Relaxed structures: Na2KS3

In Na2KS3, every S atom was replaced by Se or Te. Each began in the structure of Na2KS3, and the atoms and the lattice relaxed within its symmetry.

Na2KSe3 (Amm2), held on the lattice of Na2KS3, relaxed in PBE (VASP):
{"group": "Amm2", "cell": {"a": 5.642, "b": 13.708, "c": 8.013}, "sites": [["K", "4e", 0.5, 0.1666, 0.1684], ["Na", "2a", 0, 0, 0.3198], ["Na", "2b", 0.5, 0, 0.668], ["Na", "4d", 0, 0.1728, 0.8378], ["Se", "4c", 0.2164, 0, 0.9829], ["Se", "8f", 0.2163, 0.1581, 0.5085]]}
